Relaxed structures: CuGaW2O8

In CuGaW2O8, every Ga atom was replaced by Al, Sc or In. Each began in the structure of CuGaW2O8, and the atoms and the lattice relaxed within its symmetry.

CuInW2O8 (P2), held on the lattice of CuGaW2O8, relaxed in PBEsol (Quantum ESPRESSO):
{"group": "P2", "cell": {"a": 4.601, "b": 5.636, "c": 4.932, "beta": 90.68}, "sites": [["Cu", "1d", 0.5, 0.6824, 0.5], ["In", "1c", 0.5, 0.3343, 0], ["O", "2e", 0.2218, 0.8978, 0.6883], ["O", "2e", 0.2257, 0.0984, 0.1857], ["O", "2e", 0.2515, 0.3812, 0.6464], ["O", "2e", 0.2567, 0.62, 0.1611], ["W", "1a", 0, 0.8193, 0], ["W", "1b", 0, 0.1693, 0.5]]}
